Relaxed structures: IrAl

In IrAl, one Al atom in 16 was replaced by Cr, Mo or Pd. All runs used one cell of 32 atoms, in which the atoms and the lattice relaxed.

IrAl (Pm-3m), relaxed in SG4 (VASP):
{"group": "Pm-3m", "cell": {"a": 2.989}, "sites": [["Al", "1b", 0.5, 0.5, 0.5], ["Ir", "1a", 0, 0, 0]]}

Cr substituting for Al in IrAl (Pm-3m), 1 in 16, spin-polarized, relaxed in r2SCAN (our DFT code):
{"group": "Fm-3m", "cell": {"a": 11.985}, "sites": [["Al", "4b", 0, 0, 0.5], ["Al", "8c", 0.25, 0.25, 0.25], ["Al", "24d", 0, 0.25, 0.25], ["Al", "24e", 0, 0, 0.2484], ["Cr", "4a", 0, 0, 0], ["Ir", "32f", 0.1246, 0.1246, 0.3754], ["Ir", "32f", 0.1263, 0.1263, 0.1263]]}

Cr substituting for Al in IrAl (Pm-3m), 1 in 16, spin-polarized, relaxed in PBEsol (our DFT code):
{"group": "Fm-3m", "cell": {"a": 11.963}, "sites": [["Al", "4b", 0, 0, 0.5], ["Al", "8c", 0.25, 0.25, 0.25], ["Al", "24d", 0, 0.25, 0.25], ["Al", "24e", 0, 0, 0.2484], ["Cr", "4a", 0, 0, 0], ["Ir", "32f", 0.1247, 0.1247, 0.3753], ["Ir", "32f", 0.1257, 0.1257, 0.1257]]}

Cr substituting for Al in IrAl (Pm-3m), 1 in 16, spin-polarized, relaxed in HSE06 (our DFT code):
{"group": "Fm-3m", "cell": {"a": 11.954}, "sites": [["Al", "4b", 0, 0, 0.5], ["Al", "8c", 0.25, 0.25, 0.25], ["Al", "24d", 0, 0.25, 0.25], ["Al", "24e", 0, 0, 0.2479], ["Cr", "4a", 0, 0, 0], ["Ir", "32f", 0.1244, 0.1244, 0.3756], ["Ir", "32f", 0.1269, 0.1269, 0.1269]]}

Mo substituting for Al in IrAl (Pm-3m), 1 in 16, spin-polarized, relaxed in r2SCAN (our DFT code):
{"group": "Fm-3m", "cell": {"a": 12.03}, "sites": [["Al", "4b", 0, 0, 0.5], ["Al", "8c", 0.25, 0.25, 0.25], ["Al", "24d", 0, 0.25, 0.25], ["Al", "24e", 0, 0, 0.2497], ["Ir", "32f", 0.1246, 0.1246, 0.3754], ["Ir", "32f", 0.1271, 0.1271, 0.1271], ["Mo", "4a", 0, 0, 0]]}

Mo substituting for Al in IrAl (Pm-3m), 1 in 16, spin-polarized, relaxed in PBEsol (our DFT code):
{"group": "Fm-3m", "cell": {"a": 12.011}, "sites": [["Al", "4b", 0, 0, 0.5], ["Al", "8c", 0.25, 0.25, 0.25], ["Al", "24d", 0, 0.25, 0.25], ["Al", "24e", 0, 0, 0.2498], ["Ir", "32f", 0.1247, 0.1247, 0.3753], ["Ir", "32f", 0.1267, 0.1267, 0.1267], ["Mo", "4a", 0, 0, 0]]}

Mo substituting for Al in IrAl (Pm-3m), 1 in 16, spin-polarized, relaxed in HSE06 (our DFT code):
{"group": "Fm-3m", "cell": {"a": 11.993}, "sites": [["Al", "4b", 0, 0, 0.5], ["Al", "8c", 0.25, 0.25, 0.25], ["Al", "24d", 0, 0.25, 0.25], ["Al", "24e", 0, 0, 0.2497], ["Ir", "32f", 0.1247, 0.1247, 0.3753], ["Ir", "32f", 0.127, 0.127, 0.127], ["Mo", "4a", 0, 0, 0]]}

Pd substituting for Al in IrAl (Pm-3m), 1 in 16, relaxed in r2SCAN (our DFT code):
{"group": "Fm-3m", "cell": {"a": 12.001}, "sites": [["Al", "4b", 0, 0, 0.5], ["Al", "8c", 0.25, 0.25, 0.25], ["Al", "24d", 0, 0.25, 0.25], ["Al", "24e", 0, 0, 0.2467], ["Ir", "32f", 0.124, 0.124, 0.376], ["Ir", "32f", 0.1283, 0.1283, 0.1283], ["Pd", "4a", 0, 0, 0]]}

Pd substituting for Al in IrAl (Pm-3m), 1 in 16, relaxed in PBEsol (our DFT code):
{"group": "Fm-3m", "cell": {"a": 11.983}, "sites": [["Al", "4b", 0, 0, 0.5], ["Al", "8c", 0.25, 0.25, 0.25], ["Al", "24d", 0, 0.25, 0.25], ["Al", "24e", 0, 0, 0.2465], ["Ir", "32f", 0.124, 0.124, 0.376], ["Ir", "32f", 0.1281, 0.1281, 0.1281], ["Pd", "4a", 0, 0, 0]]}

Pd substituting for Al in IrAl (Pm-3m), 1 in 16, relaxed in SG4 (VASP):
{"group": "Fm-3m", "cell": {"a": 11.98}, "sites": [["Al", "4b", 0, 0, 0.5], ["Al", "8c", 0.25, 0.25, 0.25], ["Al", "24d", 0, 0.25, 0.25], ["Al", "24e", 0, 0, 0.2467], ["Ir", "32f", 0.124, 0.124, 0.376], ["Ir", "32f", 0.128, 0.128, 0.128], ["Pd", "4a", 0, 0, 0]]}

Pd substituting for Al in IrAl (Pm-3m), 1 in 16, relaxed in HSE06 (our DFT code):
{"group": "Fm-3m", "cell": {"a": 11.966}, "sites": [["Al", "4b", 0, 0, 0.5], ["Al", "8c", 0.25, 0.25, 0.25], ["Al", "24d", 0, 0.25, 0.25], ["Al", "24e", 0, 0, 0.2463], ["Ir", "32f", 0.1239, 0.1239, 0.3761], ["Ir", "32f", 0.1285, 0.1285, 0.1285], ["Pd", "4a", 0, 0, 0]]}
